Relaxed structures: Rb3NiO2

One point defect at a time was put into Rb3NiO2: Rb vacancy (12-fold site); Rb vacancy (4-fold site). The perfect cell has 24 atoms. Its lattice was held, and the atoms relaxed.

Rb3NiO2 (P41212), spin-polarized, relaxed in r2SCAN:
{"group": "P4_12_12", "cell": {"a": 6.279, "c": 14.5}, "sites": [["Ni", "4a", 0.0033, 0.9967, 0.75], ["O", "8b", 0.1918, 0.2023, 0.2399], ["Rb", "4a", 0.0411, 0.0411, 0], ["Rb", "8b", 0.0188, 0.4808, 0.6248]]}

Rb3NiO2 (P41212), spin-polarized, relaxed in PBEsol:
{"group": "P4_12_12", "cell": {"a": 6.211, "c": 14.463}, "sites": [["Ni", "4a", 0.003, 0.997, 0.75], ["O", "8b", 0.1924, 0.2034, 0.239], ["Rb", "4a", 0.0449, 0.0449, 0], ["Rb", "8b", 0.0208, 0.4786, 0.6247]]}

Rb3NiO2 (P41212), spin-polarized, relaxed in r2SCAN+rVV10:
{"group": "P4_12_12", "cell": {"a": 6.242, "c": 14.21}, "sites": [["Ni", "4a", 0.0046, 0.9954, 0.75], ["O", "8b", 0.1903, 0.2042, 0.2352], ["Rb", "4a", 0.0546, 0.0546, 0], ["Rb", "8b", 0.0255, 0.5262, 0.8748]]}

A neutral Rb vacancy (12-fold site) in Rb3NiO2 (P41212), 24-atom cell, spin-polarized, relaxed in r2SCAN:
23
Lattice="6.2788 0 0 0 6.2788 0 0 0 14.5005" pbc="T T T"
Ni 3.129 3.129 0
O 2.004 4.253 0.626
Rb 3.068 0.253 1.724
Rb 6.004 3.188 1.724
Rb 2.673 3.583 3.507
Ni 6.184 0.071 3.671
O 1.127 1.312 3.669
O 4.943 5.128 3.673
Rb 3.094 0.187 5.433
Rb 6.069 3.156 5.432
O 1.898 4.356 7.044
Ni 3.128 3.128 7.25
Rb 6.259 6.259 7.25
O 4.356 1.898 7.456
Rb 0.187 3.094 9.068
Rb 3.156 6.069 9.068
O 1.312 1.127 10.831
O 5.128 4.943 10.828
Ni 0.071 6.184 10.829
Rb 3.583 2.673 10.994
Rb 0.253 3.068 12.777
Rb 3.188 6.004 12.777
O 4.253 2.004 13.874

A neutral Rb vacancy (12-fold site) in Rb3NiO2 (P41212), 24-atom cell, spin-polarized, relaxed in PBEsol:
23
Lattice="6.2111 0 0 0 6.2111 0 0 0 14.4629" pbc="T T T"
Ni 3.096 3.096 0
O 1.978 4.213 0.651
Rb 3.004 0.271 1.707
Rb 5.921 3.187 1.709
Rb 2.629 3.562 3.48
Ni 6.112 0.076 3.686
O 1.114 1.313 3.665
O 4.877 5.074 3.677
Rb 3.053 0.202 5.414
Rb 5.99 3.122 5.413
O 1.876 4.313 7.015
Ni 3.096 3.096 7.231
Rb 6.18 6.18 7.231
O 4.313 1.876 7.448
Rb 0.202 3.053 9.049
Rb 3.122 5.99 9.05
O 1.313 1.114 10.798
O 5.074 4.877 10.786
Ni 0.076 6.112 10.777
Rb 3.562 2.629 10.983
Rb 0.271 3.004 12.756
Rb 3.187 5.921 12.754
O 4.213 1.978 13.811

A neutral Rb vacancy (12-fold site) in Rb3NiO2 (P41212), 24-atom cell, spin-polarized, relaxed in r2SCAN+rVV10:
23
Lattice="6.2423 0 0 0 6.2423 0 0 0 14.2096" pbc="T T T"
Ni 3.112 3.112 0
O 1.977 4.247 0.572
Rb 3.091 0.251 1.694
Rb 5.973 3.134 1.695
Rb 2.63 3.593 3.488
Ni 6.163 0.058 3.59
O 1.14 1.3 3.589
O 4.921 5.08 3.606
Rb 3.085 0.21 5.328
Rb 6.016 3.116 5.327
O 1.888 4.333 6.841
Ni 3.112 3.112 7.105
Rb 6.203 6.203 7.105
O 4.333 1.888 7.368
Rb 0.21 3.085 8.882
Rb 3.116 6.016 8.883
O 1.3 1.14 10.62
O 5.08 4.921 10.603
Ni 0.058 6.163 10.62
Rb 3.593 2.63 10.721
Rb 0.251 3.091 12.515
Rb 3.134 5.973 12.515
O 4.247 1.977 13.638

A neutral Rb vacancy (4-fold site) in Rb3NiO2 (P41212), 24-atom cell, spin-polarized, relaxed in r2SCAN:
23
Lattice="6.2788 0 0 0 6.2788 0 0 0 14.5005" pbc="T T T"
O 4.32 2.006 0.127
Ni 3.079 3.228 0.127
O 1.857 4.469 0.125
Rb 3.194 0.037 1.885
Rb 6.167 3.342 1.886
O 1.086 1.236 3.5
Ni 6.134 0.008 3.704
Rb 2.999 3.144 3.702
O 4.906 5.056 3.908
Rb 6.106 2.951 5.523
Rb 2.799 6.255 5.521
O 4.139 1.822 7.285
Ni 2.919 3.064 7.28
O 1.678 4.287 7.28
Rb 5.68 5.829 7.454
Rb 6.086 2.88 9.234
Rb 2.733 6.22 9.23
O 5.011 5.16 10.323
Ni 6.138 0.002 10.954
O 0.981 1.13 11.585
Rb 3.262 0.071 12.676
Rb 6.191 3.407 12.681
Rb 0.309 0.456 14.456

A neutral Rb vacancy (4-fold site) in Rb3NiO2 (P41212), 24-atom cell, spin-polarized, relaxed in PBEsol:
23
Lattice="6.2111 0 0 0 6.2111 0 0 0 14.4629" pbc="T T T"
O 4.287 1.984 0.133
Ni 3.051 3.197 0.149
O 1.838 4.433 0.132
Rb 3.175 0.039 1.876
Rb 6.105 3.322 1.876
O 1.078 1.225 3.479
Ni 6.07 0.006 3.694
Rb 2.967 3.109 3.694
O 4.852 4.998 3.91
Rb 6.037 2.901 5.513
Rb 2.754 6.182 5.513
Ni 2.879 3.026 7.24
O 4.092 1.789 7.256
O 1.643 4.239 7.257
Rb 5.604 5.751 7.449
Rb 5.983 2.832 9.219
Rb 2.685 6.129 9.219
O 4.95 5.097 10.281
Ni 6.07 0.006 10.926
O 0.979 1.126 11.571
Rb 3.244 0.094 12.633
Rb 6.158 3.39 12.633
Rb 0.325 0.472 14.403
